Trigonal AgAu3O2 from first principles

This crystal was built from AgCu3O2 (R-3m; itself made from Cu2O by substitution) by replacing Cu by Au.

VASP relaxed the cell in PBEsol, with PBE PAW potentials (O, Ag, Au), a 520 eV cutoff, Gaussian smearing of 0.1 eV. That geometry also served for the hybrid PBE0 (VASP) and rSCAN (GPAW). A copy was also relaxed with LDA (Quantum ESPRESSO).

Computing times, on virtual CPUs of a shared server
Method | k-points | One run
PBEsol (VASP) | 7×7×7 | not given
LDA (Quantum ESPRESSO) | 7×7×7 | 66 s on 4 CPUs
rSCAN (GPAW) | 7×7×7 | not given
PBE0 (VASP) | 4×4×4 | not given
One run is the wall time to compute the 6-atom cell from scratch, at fixed geometry with those k-points, plus any analysis of its bands, orbitals and charges, which differs between methods.

The PBE0 k-mesh misses a band edge, which was reached by a step of 0.17 eV along the PBEsol bands. In PBEsol, the conduction edge lies off the points of symmetry and was only roughly located, which at times puts the electron mass 10% or more off.

Property | Method and value
Band gap (eV) | PBEsol gives 0.78, PBE0 gives 2.54, rSCAN gives 1.08, LDA gives 0.74
Formation energy (eV/atom) | PBEsol gives 0.012
Volume per atom (Å³) | PBEsol gives 17.21, LDA gives 16.53
Harmonic-mean electron mass (m_e) | PBEsol gives 0.733
Harmonic-mean hole mass (m_e) | PBEsol gives 0.30
Highest TO phonon at Γ (cm⁻¹) | PBEsol gives 565

In PBEsol the gap is indirect; the valence edge is mainly Au d and O p. The machine-learned potential MACE-MPA-0 has no result, as it relaxes the crystal to another structure.

At 0 K, PBEsol finds no imaginary vibration at the zone centre.

Trigonal, R-3m (No. 166, hexagonal axes), with a = 6.001 Å, c = 9.935 Å
O 6c (0, 0, 0.228)
Au 9e (0, 1/2, 0)
Ag 3a (0, 0, 0)